Relaxed structures: In2Ge2O7

In In2Ge2O7, one In atom in 8 was replaced by Fe or Te. All runs used one cell of 44 atoms, in which the atoms and the lattice relaxed.

In2Ge2O7 (C2/m), relaxed in r2SCAN+rVV10:
{"group": "C2/m", "cell": {"a": 6.69, "b": 8.779, "c": 4.93, "beta": 102.29}, "sites": [["Ge", "4i", 0.2348, 0, 0.4083], ["In", "4g", 0, 0.3063, 0], ["O", "2c", 0, 0, 0.5], ["O", "4i", 0.0909, 0.5, 0.272], ["O", "8j", 0.2409, 0.1663, 0.2133]]}

Fe substituting for In in In2Ge2O7 (C2/m), 1 in 8, spin-polarized, relaxed in r2SCAN:
{"group": "C2", "cell": {"a": 12.994, "b": 8.774, "c": 10.641, "beta": 112.61}, "sites": [["Fe", "2a", 0, 0.0568, 0], ["Ge", "4c", 0.004, 0.7519, 0.213], ["Ge", "4c", 0.0111, 0.2494, 0.7206], ["Ge", "4c", 0.2257, 0.2464, 0.0298], ["Ge", "4c", 0.2302, 0.7528, 0.529], ["In", "2a", 0, 0.4431, 0], ["In", "2b", 0, 0.5584, 0.5], ["In", "2b", 0, 0.9462, 0.5], ["In", "4c", 0.2484, 0.5615, 0.2498], ["In", "4c", 0.249, 0.947, 0.2473], ["O", "4c", 0.0307, 0.2453, 0.8939], ["O", "4c", 0.0309, 0.7543, 0.3887], ["O", "4c", 0.0511, 0.9169, 0.1584], ["O", "4c", 0.0637, 0.5897, 0.1713], ["O", "4c", 0.0641, 0.4141, 0.6741], ["O", "4c", 0.066, 0.0864, 0.6747], ["O", "4c", 0.1324, 0.2455, 0.3537], ["O", "4c", 0.1387, 0.7223, 0.8483], ["O", "4c", 0.1692, 0.0801, 0.0724], ["O", "4c", 0.1804, 0.5833, 0.5747], ["O", "4c", 0.1822, 0.4195, 0.0762], ["O", "4c", 0.1822, 0.9222, 0.5757], ["O", "4c", 0.236, 0.7566, 0.3674], ["O", "4c", 0.238, 0.2524, 0.8719]]}

Fe substituting for In in In2Ge2O7 (C2/m), 1 in 8, spin-polarized, relaxed in PBEsol:
{"group": "C2", "cell": {"a": 12.9, "b": 8.818, "c": 10.746, "beta": 113.63}, "sites": [["Fe", "2a", 0, 0.0612, 0], ["Ge", "4c", 0.0079, 0.249, 0.7155], ["Ge", "4c", 0.0219, 0.752, 0.2232], ["Ge", "4c", 0.2224, 0.7526, 0.5198], ["Ge", "4c", 0.2384, 0.2479, 0.037], ["In", "2a", 0, 0.4364, 0], ["In", "2b", 0, 0.552, 0.5], ["In", "2b", 0, 0.95, 0.5], ["In", "4c", 0.248, 0.9476, 0.2413], ["In", "4c", 0.2489, 0.5599, 0.2448], ["O", "4c", 0.0088, 0.2425, 0.8797], ["O", "4c", 0.0381, 0.7527, 0.3983], ["O", "4c", 0.0546, 0.9205, 0.1557], ["O", "4c", 0.0643, 0.5813, 0.1704], ["O", "4c", 0.0677, 0.415, 0.6782], ["O", "4c", 0.0678, 0.0829, 0.6791], ["O", "4c", 0.1268, 0.7307, 0.8357], ["O", "4c", 0.1279, 0.2481, 0.411], ["O", "4c", 0.1716, 0.0846, 0.0671], ["O", "4c", 0.1833, 0.4187, 0.0701], ["O", "4c", 0.1849, 0.583, 0.5809], ["O", "4c", 0.1859, 0.9223, 0.5805], ["O", "4c", 0.2118, 0.757, 0.3473], ["O", "4c", 0.2387, 0.2519, 0.8743]]}

Fe substituting for In in In2Ge2O7 (C2/m), 1 in 8, spin-polarized, relaxed in r2SCAN+rVV10:
{"group": "C2", "cell": {"a": 12.923, "b": 8.738, "c": 10.629, "beta": 112.6}, "sites": [["Fe", "2a", 0, 0.0555, 0], ["Ge", "4c", 0.0029, 0.7518, 0.2136], ["Ge", "4c", 0.0099, 0.2494, 0.7212], ["Ge", "4c", 0.2243, 0.2465, 0.0286], ["Ge", "4c", 0.2291, 0.7526, 0.5284], ["In", "2a", 0, 0.4444, 0], ["In", "2b", 0, 0.5571, 0.5], ["In", "2b", 0, 0.9468, 0.5], ["In", "4c", 0.2484, 0.5607, 0.2498], ["In", "4c", 0.2489, 0.9474, 0.2472], ["O", "4c", 0.0326, 0.754, 0.39], ["O", "4c", 0.0328, 0.2454, 0.8955], ["O", "4c", 0.0509, 0.9169, 0.1592], ["O", "4c", 0.063, 0.5891, 0.1725], ["O", "4c", 0.0636, 0.4143, 0.675], ["O", "4c", 0.0651, 0.0858, 0.6756], ["O", "4c", 0.1343, 0.2469, 0.3481], ["O", "4c", 0.1405, 0.724, 0.8444], ["O", "4c", 0.1689, 0.0785, 0.0715], ["O", "4c", 0.1802, 0.5813, 0.5736], ["O", "4c", 0.1818, 0.9238, 0.5744], ["O", "4c", 0.182, 0.4215, 0.0747], ["O", "4c", 0.2389, 0.7562, 0.369], ["O", "4c", 0.2406, 0.2522, 0.8731]]}

Te substituting for In in In2Ge2O7 (C2/m), 1 in 8, relaxed in r2SCAN:
{"group": "C2", "cell": {"a": 13.016, "b": 8.83, "c": 10.765, "beta": 111.18}, "sites": [["Ge", "4c", 0.0119, 0.2433, 0.7194], ["Ge", "4c", 0.0162, 0.7543, 0.2208], ["Ge", "4c", 0.2366, 0.745, 0.5343], ["Ge", "4c", 0.2402, 0.256, 0.031], ["In", "2a", 0, 0.4555, 0], ["In", "2b", 0, 0.5516, 0.5], ["In", "2b", 0, 0.9377, 0.5], ["In", "4c", 0.2443, 0.4388, 0.7434], ["In", "4c", 0.2484, 0.0521, 0.7473], ["O", "4c", 0.0138, 0.7445, 0.3811], ["O", "4c", 0.0183, 0.2427, 0.8912], ["O", "4c", 0.0619, 0.4117, 0.6758], ["O", "4c", 0.0637, 0.0795, 0.673], ["O", "4c", 0.0687, 0.5887, 0.1743], ["O", "4c", 0.0794, 0.922, 0.1966], ["O", "4c", 0.1175, 0.7734, 0.8961], ["O", "4c", 0.1303, 0.2493, 0.3496], ["O", "4c", 0.1794, 0.5784, 0.5719], ["O", "4c", 0.1802, 0.9109, 0.5744], ["O", "4c", 0.1827, 0.4202, 0.0725], ["O", "4c", 0.1858, 0.095, 0.086], ["O", "4c", 0.2212, 0.2475, 0.8611], ["O", "4c", 0.2406, 0.743, 0.3737], ["Te", "2a", 0, 0.0628, 0]]}

Te substituting for In in In2Ge2O7 (C2/m), 1 in 8, relaxed in PBEsol:
{"group": "C2", "cell": {"a": 12.978, "b": 8.87, "c": 10.825, "beta": 111.91}, "sites": [["Ge", "4c", 0.0157, 0.7529, 0.2196], ["Ge", "4c", 0.0191, 0.2445, 0.7234], ["Ge", "4c", 0.2378, 0.2555, 0.0287], ["Ge", "4c", 0.2392, 0.7459, 0.5348], ["In", "2a", 0, 0.4556, 0], ["In", "2b", 0, 0.5546, 0.5], ["In", "2b", 0, 0.9377, 0.5], ["In", "4c", 0.2448, 0.4403, 0.7421], ["In", "4c", 0.2487, 0.0519, 0.7457], ["O", "4c", 0.0097, 0.7462, 0.3782], ["O", "4c", 0.0206, 0.2447, 0.8936], ["O", "4c", 0.0631, 0.4155, 0.6746], ["O", "4c", 0.0653, 0.0772, 0.6732], ["O", "4c", 0.0693, 0.5859, 0.176], ["O", "4c", 0.0773, 0.922, 0.1925], ["O", "4c", 0.1171, 0.7669, 0.908], ["O", "4c", 0.1261, 0.2469, 0.348], ["O", "4c", 0.1801, 0.5791, 0.5702], ["O", "4c", 0.1814, 0.9122, 0.5726], ["O", "4c", 0.1842, 0.4212, 0.0739], ["O", "4c", 0.1854, 0.0931, 0.0854], ["O", "4c", 0.2131, 0.2483, 0.8557], ["O", "4c", 0.2376, 0.7446, 0.3713], ["Te", "2a", 0, 0.0623, 0]]}

Te substituting for In in In2Ge2O7 (C2/m), 1 in 8, relaxed in r2SCAN+rVV10:
{"group": "C2", "cell": {"a": 12.956, "b": 8.762, "c": 10.762, "beta": 111.09}, "sites": [["Ge", "4c", 0.0121, 0.2431, 0.721], ["Ge", "4c", 0.0161, 0.7545, 0.2211], ["Ge", "4c", 0.2372, 0.745, 0.5337], ["Ge", "4c", 0.2405, 0.2557, 0.0299], ["In", "2a", 0, 0.456, 0], ["In", "2b", 0, 0.55, 0.5], ["In", "2b", 0, 0.9384, 0.5], ["In", "4c", 0.2437, 0.44, 0.7432], ["In", "4c", 0.2484, 0.0504, 0.747], ["O", "4c", 0.0117, 0.7442, 0.3802], ["O", "4c", 0.0185, 0.2419, 0.8922], ["O", "4c", 0.0617, 0.4132, 0.6772], ["O", "4c", 0.0634, 0.0782, 0.6737], ["O", "4c", 0.0691, 0.5877, 0.1753], ["O", "4c", 0.0799, 0.924, 0.1988], ["O", "4c", 0.1163, 0.7746, 0.9], ["O", "4c", 0.1307, 0.2514, 0.3472], ["O", "4c", 0.1793, 0.577, 0.5699], ["O", "4c", 0.1799, 0.9122, 0.5723], ["O", "4c", 0.1831, 0.4212, 0.0715], ["O", "4c", 0.1865, 0.094, 0.0859], ["O", "4c", 0.2202, 0.2469, 0.8599], ["O", "4c", 0.2418, 0.7429, 0.3738], ["Te", "2a", 0, 0.0597, 0]]}
